Relaxed structures: NbWS3Se

One point defect at a time was put into NbWS3Se: S vacancy (site 6 of 6); Nb-on-W antisite (next to 3 S and 3 Se). The perfect cell has 24 atoms. Its lattice was held, and the atoms relaxed.

A neutral S vacancy (site 6 of 6) in NbWS3Se (P1), 24-atom cell, relaxed in r2SCAN+D3(BJ):
23
Lattice="-0.0003 -6.5741 0 -1.183 -3.2871 5.5756 -11.4957 1.643 -5.3599" pbc="T T T"
W -8.631 -3.288 -3.79
W -8.631 0.001 -3.787
S -10.309 -4.93 -3.182
S -10.305 -1.644 -3.182
S -7.34 -4.93 -2.558
S -7.34 -1.644 -2.558
Nb -9.227 -4.932 -0.951
Nb -9.225 -1.642 -0.95
S -10.942 -6.574 -0.342
S -10.94 -3.287 -0.341
S -4.78 -4.949 -0.144
S -4.78 -1.626 -0.144
S -7.906 -6.574 0.309
S -7.907 -3.287 0.311
Se -1.679 -4.898 0.568
Se -1.678 -1.677 0.569
Nb -3.519 -6.575 1.179
Nb -3.6 -3.287 1.318
S -5.367 -6.574 2.794
Se -2.304 -6.575 3.449
Se -2.155 -3.288 3.419
W -4.1 -8.345 3.919
W -4.1 -4.805 3.92

A neutral S vacancy (site 6 of 6) in NbWS3Se (P1), 24-atom cell, relaxed in rVV10:
23
Lattice="-0.0005 -6.6635 -0.0001 -1.2 -3.3318 5.6519 -11.5875 1.6649 -5.4179" pbc="T T T"
W -8.701 -3.333 -3.825
W -8.7 0.001 -3.823
S -10.405 -4.997 -3.21
S -10.402 -1.666 -3.211
S -7.388 -4.997 -2.576
S -7.388 -1.667 -2.577
Nb -9.303 -4.998 -0.952
Nb -9.301 -1.665 -0.951
S -11.043 -6.663 -0.334
S -11.042 -3.331 -0.333
S -4.834 -5.014 -0.145
S -4.834 -1.652 -0.145
S -7.966 -6.663 0.327
S -7.966 -3.332 0.329
Se -1.682 -4.968 0.582
Se -1.681 -1.698 0.583
Nb -3.56 -6.665 1.193
Nb -3.637 -3.333 1.332
S -5.432 -6.664 2.829
Se -2.312 -6.665 3.493
Se -2.157 -3.333 3.468
W -4.146 -8.458 3.972
W -4.145 -4.871 3.973

A neutral Nb-on-W antisite (next to 3 S and 3 Se) in NbWS3Se (P1), 24-atom cell, relaxed in r2SCAN+D3(BJ):
24
Lattice="-0.0003 -6.5741 0 -1.183 -3.2871 5.5756 -11.4957 1.643 -5.3599" pbc="T T T"
W -8.63 -3.287 -3.798
W -8.629 -0.001 -3.801
S -10.305 -4.933 -3.194
S -10.305 -1.642 -3.193
S -7.34 -4.932 -2.569
S -7.338 -1.644 -2.567
Nb -9.231 -4.929 -0.96
Nb -9.23 -1.646 -0.961
S -10.943 -6.575 -0.351
S -10.946 -3.287 -0.35
S -4.893 -4.931 -0.073
S -4.782 -1.644 -0.067
S -7.914 -6.576 0.296
S -7.911 -3.287 0.296
Se -1.552 -4.931 0.637
Se -1.658 -1.644 0.594
Nb -3.513 -6.503 1.15
Nb -3.513 -3.358 1.15
S -5.381 -6.559 2.747
S -5.381 -3.302 2.747
Se -2.256 -6.557 3.41
Se -2.256 -3.304 3.41
W -4.114 -4.931 3.978
Nb -4.13 -8.218 4.058

A neutral Nb-on-W antisite (next to 3 S and 3 Se) in NbWS3Se (P1), 24-atom cell, relaxed in rVV10:
24
Lattice="-0.0005 -6.6635 -0.0001 -1.2 -3.3318 5.6519 -11.5875 1.6649 -5.4179" pbc="T T T"
W -8.699 -3.332 -3.838
W -8.697 -0.001 -3.838
S -10.4 -5 -3.225
S -10.4 -1.665 -3.225
S -7.387 -4.998 -2.59
S -7.385 -1.667 -2.588
Nb -9.307 -4.997 -0.965
Nb -9.306 -1.667 -0.965
S -11.044 -6.664 -0.346
S -11.045 -3.332 -0.345
S -4.939 -4.998 -0.069
S -4.839 -1.666 -0.066
S -7.972 -6.665 0.31
S -7.97 -3.332 0.31
Se -1.561 -4.998 0.649
Se -1.654 -1.666 0.611
Nb -3.553 -6.602 1.173
Nb -3.552 -3.393 1.174
S -5.446 -6.648 2.787
S -5.447 -3.347 2.787
Se -2.262 -6.648 3.462
Se -2.26 -3.348 3.462
W -4.157 -4.997 4.037
Nb -4.175 -8.331 4.106
